Relaxed structures: PdNi3Ge4

Hydrostatic pressure was applied to PdNi3Ge4. The atoms and the lattice relaxed at each pressure.

PdNi3Ge4 (Pm), relaxed in PBE (VASP):
{"group": "Pm", "cell": {"a": 5.505, "b": 3.519, "c": 5.98, "beta": 90.24}, "sites": [["Ge", "1a", 0.1865, 0, 0.3999], ["Ge", "1a", 0.6944, 0, 0.0942], ["Ge", "1b", 0.2979, 0.5, 0.927], ["Ge", "1b", 0.8267, 0.5, 0.5789], ["Ni", "1a", 0.003, 0, 0.8141], ["Ni", "1b", 0.4982, 0.5, 0.3047], ["Ni", "1b", 0.9892, 0.5, 0.1927], ["Pd", "1a", 0.5042, 0, 0.6886]]}

PdNi3Ge4 (Pm), at 1.5 GPa, relaxed in PBE (VASP):
{"group": "Pm", "cell": {"a": 5.489, "b": 3.506, "c": 5.952, "beta": 90.25}, "sites": [["Ge", "1a", 0.1857, 0, 0.3999], ["Ge", "1a", 0.6937, 0, 0.0943], ["Ge", "1b", 0.2987, 0.5, 0.927], ["Ge", "1b", 0.8275, 0.5, 0.579], ["Ni", "1a", 0.0036, 0, 0.8145], ["Ni", "1b", 0.4975, 0.5, 0.3053], ["Ni", "1b", 0.9886, 0.5, 0.1919], ["Pd", "1a", 0.5047, 0, 0.6881]]}

PdNi3Ge4 (Pm), at 3 GPa, relaxed in PBE (VASP):
{"group": "Pm", "cell": {"a": 5.474, "b": 3.494, "c": 5.927, "beta": 90.25}, "sites": [["Ge", "1a", 0.1849, 0, 0.3998], ["Ge", "1a", 0.6931, 0, 0.0945], ["Ge", "1b", 0.2995, 0.5, 0.9271], ["Ge", "1b", 0.8282, 0.5, 0.5791], ["Ni", "1a", 0.0041, 0, 0.815], ["Ni", "1b", 0.497, 0.5, 0.3059], ["Ni", "1b", 0.988, 0.5, 0.1911], ["Pd", "1a", 0.5052, 0, 0.6875]]}

PdNi3Ge4 (Pm), at 4.5 GPa, relaxed in PBE (VASP):
{"group": "Pm", "cell": {"a": 5.459, "b": 3.483, "c": 5.903, "beta": 90.25}, "sites": [["Ge", "1a", 0.1842, 0, 0.3997], ["Ge", "1a", 0.6924, 0, 0.0946], ["Ge", "1b", 0.3002, 0.5, 0.9272], ["Ge", "1b", 0.8289, 0.5, 0.5792], ["Ni", "1a", 0.0045, 0, 0.8154], ["Ni", "1b", 0.4965, 0.5, 0.3064], ["Ni", "1b", 0.9876, 0.5, 0.1904], ["Pd", "1a", 0.5057, 0, 0.687]]}

PdNi3Ge4 (Pm), at 6 GPa, relaxed in PBE (VASP):
{"group": "Pm", "cell": {"a": 5.444, "b": 3.472, "c": 5.88, "beta": 90.25}, "sites": [["Ge", "1a", 0.1836, 0, 0.3996], ["Ge", "1a", 0.6918, 0, 0.0948], ["Ge", "1b", 0.3008, 0.5, 0.9272], ["Ge", "1b", 0.8296, 0.5, 0.5793], ["Ni", "1a", 0.005, 0, 0.8159], ["Ni", "1b", 0.496, 0.5, 0.3069], ["Ni", "1b", 0.9871, 0.5, 0.1898], ["Pd", "1a", 0.5061, 0, 0.6865]]}
